Crystal record: MoRu3Ge4 (R3)

MoRu3Ge4 was built from RuGe (P213) by replacing 25% of the Ru by Mo in an ordered pattern.

r2SCAN: meta-GGA DFT (VASP), gave the structure
PBEsol: plane-wave DFT (GPAW), relaxed for itself
PET-OMAD-S: machine-learned potential, relaxed for itself

Computing times, on virtual CPUs of a shared Intel Xeon server
Method | k-points | One run
r2SCAN (VASP) | 8×8×8 | not given
r2SCAN (GPAW) | 8×8×8 | 2.7 min on 8 CPUs
PBEsol (GPAW) | 8×8×8 | 4.2 min on 2 CPUs
LAK (VASP) | 8×8×8 | not given
HSE06 (VASP) | 4×4×4 | not given
PET-OMAD-S | n/a | under 1 s on 1 CPU
One run is the wall time to compute the 8-atom cell from scratch, at fixed geometry with those k-points, plus any analysis of its bands, orbitals and charges, which differs between methods.

The density of states is a broadened average over interpolated bands, and can be 20% or more from the value at the Fermi level itself.

The crystal is trigonal (R3). Its primitive cell in extended XYZ format, in Å:
8
Lattice="4.8839 -0.0024 -0.0024 -0.0024 4.8839 -0.0024 -0.0024 -0.0024 4.8839" pbc="T T T"
Ge 3.244 3.244 3.244
Ge 4.111 1.655 0.753
Ge 0.753 4.111 1.655
Ge 1.655 0.753 4.111
Mo 1.803 1.803 1.803
Ru 0.653 3.053 4.245
Ru 4.245 0.653 3.053
Ru 3.053 4.245 0.653

At 0 K, PET-OMAD-S finds no imaginary vibration in a supercell of 64 atoms. Its r2SCAN energy of mixing from RuGe and MoGe in the P213 structure is +29 meV/atom.

Property | Method and value
Formation energy (eV/atom) | r2SCAN gives −0.195, PBEsol gives −0.274, PET-OMAD-S gives −0.272
Volume per atom (Å³) | r2SCAN gives 14.56, PBEsol gives 14.31, PET-OMAD-S gives 14.33
Bulk modulus (GPa) | PET-OMAD-S gives 181
Density of states within 0.4 eV of E_F (states/eV per atom) | r2SCAN gives 0.60, PBEsol gives 0.64

It has no band gap in r2SCAN, and the states at the Fermi level are mainly Ru d and Mo d.